Relaxed structures: CaRhN

In CaRhN, one N atom in 8 was replaced by C, F or Cl. All runs used one cell of 24 atoms, in which the atoms and the lattice relaxed.

CaRhN (P4/mmm), relaxed in PBEsol:
{"group": "P4/mmm", "cell": {"a": 3.553, "c": 3.729}, "sites": [["Ca", "1a", 0, 0, 0], ["N", "1c", 0.5, 0.5, 0], ["Rh", "1d", 0.5, 0.5, 0.5]]}

CaRhN (P4/mmm), relaxed in r2SCAN+rVV10:
{"group": "P4/mmm", "cell": {"a": 3.565, "c": 3.743}, "sites": [["Ca", "1a", 0, 0, 0], ["N", "1c", 0.5, 0.5, 0], ["Rh", "1d", 0.5, 0.5, 0.5]]}

CaRhN (P4/mmm), relaxed in HSE06:
{"group": "P4/mmm", "cell": {"a": 3.616, "c": 3.713}, "sites": [["Ca", "1a", 0, 0, 0], ["N", "1c", 0.5, 0.5, 0], ["Rh", "1d", 0.5, 0.5, 0.5]]}

C substituting for N in CaRhN (P4/mmm), 1 in 8, relaxed in r2SCAN:
{"group": "I4/mmm", "cell": {"a": 10.149, "c": 7.524}, "sites": [["C", "2a", 0, 0, 0], ["Ca", "8i", 0, 0.2533, 0], ["Ca", "8j", 0, 0.2463, 0.5], ["N", "2b", 0, 0, 0.5], ["N", "4c", 0, 0.5, 0], ["N", "8h", 0.2496, 0.2496, 0.5], ["Rh", "4d", 0, 0.5, 0.25], ["Rh", "4e", 0, 0, 0.2417], ["Rh", "8f", 0.25, 0.25, 0.25]]}

C substituting for N in CaRhN (P4/mmm), 1 in 8, relaxed in PBEsol:
{"group": "I4/mmm", "cell": {"a": 10.043, "c": 7.492}, "sites": [["C", "2a", 0, 0, 0], ["Ca", "8i", 0, 0.2529, 0], ["Ca", "8j", 0, 0.2465, 0.5], ["N", "2b", 0, 0, 0.5], ["N", "4c", 0, 0.5, 0], ["N", "8h", 0.2498, 0.2498, 0.5], ["Rh", "4d", 0, 0.5, 0.25], ["Rh", "4e", 0, 0, 0.2432], ["Rh", "8f", 0.25, 0.25, 0.25]]}

C substituting for N in CaRhN (P4/mmm), 1 in 8, relaxed in r2SCAN+rVV10:
{"group": "I4/mmm", "cell": {"a": 10.081, "c": 7.519}, "sites": [["C", "2a", 0, 0, 0], ["Ca", "8i", 0, 0.2533, 0], ["Ca", "8j", 0, 0.2465, 0.5], ["N", "2b", 0, 0, 0.5], ["N", "4c", 0, 0.5, 0], ["N", "8h", 0.2497, 0.2497, 0.5], ["Rh", "4d", 0, 0.5, 0.25], ["Rh", "4e", 0, 0, 0.2419], ["Rh", "8f", 0.25, 0.25, 0.25]]}

C substituting for N in CaRhN (P4/mmm), 1 in 8, relaxed in HSE06:
{"group": "I4/mmm", "cell": {"a": 10.227, "c": 7.462}, "sites": [["C", "2a", 0, 0, 0], ["Ca", "8i", 0, 0.2532, 0], ["Ca", "8j", 0, 0.2462, 0.5], ["N", "2b", 0, 0, 0.5], ["N", "4c", 0, 0.5, 0], ["N", "8h", 0.2496, 0.2496, 0.5], ["Rh", "4d", 0, 0.5, 0.25], ["Rh", "4e", 0, 0, 0.2414], ["Rh", "8f", 0.25, 0.25, 0.25]]}

F substituting for N in CaRhN (P4/mmm), 1 in 8, relaxed in r2SCAN:
{"group": "I4/mmm", "cell": {"a": 10.139, "c": 7.575}, "sites": [["Ca", "8i", 0, 0.2564, 0], ["Ca", "8j", 0, 0.2552, 0.5], ["F", "2a", 0, 0, 0], ["N", "2b", 0, 0, 0.5], ["N", "4c", 0, 0.5, 0], ["N", "8h", 0.2486, 0.2486, 0], ["Rh", "4d", 0, 0.5, 0.25], ["Rh", "4e", 0, 0, 0.2688], ["Rh", "8f", 0.25, 0.25, 0.25]]}

F substituting for N in CaRhN (P4/mmm), 1 in 8, relaxed in PBEsol:
{"group": "I4/mmm", "cell": {"a": 10.044, "c": 7.536}, "sites": [["Ca", "8i", 0, 0.2561, 0], ["Ca", "8j", 0, 0.2549, 0.5], ["F", "2a", 0, 0, 0], ["N", "2b", 0, 0, 0.5], ["N", "4c", 0, 0.5, 0], ["N", "8h", 0.2487, 0.2487, 0], ["Rh", "4d", 0, 0.5, 0.25], ["Rh", "4e", 0, 0, 0.268], ["Rh", "8f", 0.25, 0.25, 0.25]]}

F substituting for N in CaRhN (P4/mmm), 1 in 8, relaxed in r2SCAN+rVV10:
{"group": "I4/mmm", "cell": {"a": 10.075, "c": 7.567}, "sites": [["Ca", "8i", 0, 0.2557, 0], ["Ca", "8j", 0, 0.255, 0.5], ["F", "2a", 0, 0, 0], ["N", "2b", 0, 0, 0.5], ["N", "4c", 0, 0.5, 0], ["N", "8h", 0.2487, 0.2487, 0], ["Rh", "4d", 0, 0.5, 0.25], ["Rh", "4e", 0, 0, 0.2686], ["Rh", "8f", 0.25, 0.25, 0.25]]}

F substituting for N in CaRhN (P4/mmm), 1 in 8, relaxed in HSE06:
{"group": "I4/mmm", "cell": {"a": 10.232, "c": 7.51}, "sites": [["Ca", "8i", 0, 0.2582, 0], ["Ca", "8j", 0, 0.2566, 0.5], ["F", "2a", 0, 0, 0], ["N", "2b", 0, 0, 0.5], ["N", "4c", 0, 0.5, 0], ["N", "8h", 0.2486, 0.2486, 0], ["Rh", "4d", 0, 0.5, 0.25], ["Rh", "4e", 0, 0, 0.2703], ["Rh", "8f", 0.25, 0.25, 0.25]]}

Cl substituting for N in CaRhN (P4/mmm), 1 in 8, relaxed in r2SCAN:
24
Lattice="0.0514 0.0514 7.6176 7.3076 0.0097 3.8573 0.0097 7.308 3.8573" pbc="T T T"
Ca 3.649 0.026 3.831
N 1.819 1.856 3.831
Ca 3.749 3.654 3.942
N 1.87 5.442 3.861
Rh 1.253 1.873 5.518
Rh 5.548 1.793 5.765
Rh 1.892 5.436 5.754
Rh 5.438 5.53 5.784
Cl 1.946 1.781 7.64
N 5.541 1.816 7.658
Ca 3.837 3.763 7.682
Ca 7.202 3.791 7.688
N 1.893 5.432 7.653
N 5.433 5.56 7.688
Ca 7.23 7.156 7.694
Rh 5.725 1.826 9.567
Rh 1.911 5.31 9.569
Rh 5.463 5.555 9.592
Rh 1.854 2.474 9.761
Ca 7.339 7.244 11.434
N 5.603 1.844 11.484
Ca 7.235 3.81 11.497
N 5.52 5.524 11.497
Ca 3.837 7.208 11.497

Cl substituting for N in CaRhN (P4/mmm), 1 in 8, relaxed in PBEsol:
24
Lattice="0.0414 0.0406 7.5758 7.2289 -0.0105 3.8271 -0.0101 7.2297 3.8264" pbc="T T T"
Ca 3.597 0.024 3.806
N 1.757 1.864 3.805
N 1.843 5.368 3.828
Ca 3.699 3.591 3.904
Rh 1.242 1.889 5.503
Rh 5.506 1.748 5.724
Rh 1.863 5.345 5.713
Rh 5.356 5.466 5.739
Ca 0.02 7.152 7.533
Cl 1.93 1.733 7.592
N 5.483 1.768 7.609
Ca 3.777 3.693 7.619
Ca 7.102 3.738 7.632
N 1.861 5.357 7.604
N 5.346 5.495 7.632
Ca 7.147 7.064 7.645
Rh 5.655 1.773 9.505
Rh 1.879 5.236 9.508
Rh 5.375 5.484 9.525
Rh 1.774 2.418 9.682
N 5.535 1.791 11.409
Ca 7.14 3.742 11.42
N 5.437 5.444 11.42
Ca 3.77 7.112 11.421

Cl substituting for N in CaRhN (P4/mmm), 1 in 8, relaxed in r2SCAN+rVV10:
24
Lattice="0.0477 0.0477 7.6109 7.2588 0.0051 3.8507 0.0051 7.2588 3.8507" pbc="T T T"
Ca 3.619 0.028 3.826
N 1.8 1.847 3.826
Ca 3.718 3.622 3.936
N 1.854 5.404 3.853
Rh 1.253 1.871 5.518
Rh 1.874 5.391 5.745
Rh 5.515 1.778 5.757
Rh 5.4 5.491 5.774
Cl 1.932 1.763 7.631
N 5.502 1.798 7.65
N 1.876 5.392 7.642
Ca 0.03 7.188 7.566
Ca 3.804 3.727 7.666
Ca 7.152 3.759 7.677
N 5.39 5.521 7.677
Ca 7.184 7.107 7.687
Rh 5.68 1.808 9.558
Rh 1.892 5.274 9.555
Rh 5.42 5.51 9.579
Rh 1.824 2.442 9.745
N 5.561 1.824 11.471
Ca 7.185 3.774 11.482
N 5.479 5.48 11.482
Ca 3.803 7.156 11.482

Cl substituting for N in CaRhN (P4/mmm), 1 in 8, relaxed in HSE06:
24
Lattice="0.0481 0.0481 7.56 7.3534 0.0038 3.8247 0.0038 7.3534 3.8247" pbc="T T T"
Ca 3.678 0.015 3.8
N 1.812 1.882 3.8
N 1.874 5.461 3.828
Ca 3.779 3.68 3.895
Rh 1.263 1.896 5.469
Rh 5.588 1.806 5.724
Rh 1.891 5.459 5.701
Rh 5.472 5.56 5.735
Cl 1.965 1.777 7.58
N 5.586 1.823 7.597
Ca 3.851 3.786 7.622
Ca 7.233 3.818 7.625
N 1.896 5.455 7.584
N 5.462 5.589 7.625
Ca 7.265 7.2 7.627
Rh 5.767 1.836 9.492
Rh 1.91 5.328 9.493
Rh 5.491 5.579 9.514
Rh 1.845 2.479 9.691
N 5.641 1.849 11.401
Ca 7.271 3.828 11.405
N 5.545 5.554 11.405
Ca 3.858 7.241 11.405
Ca 7.372 7.272 11.355
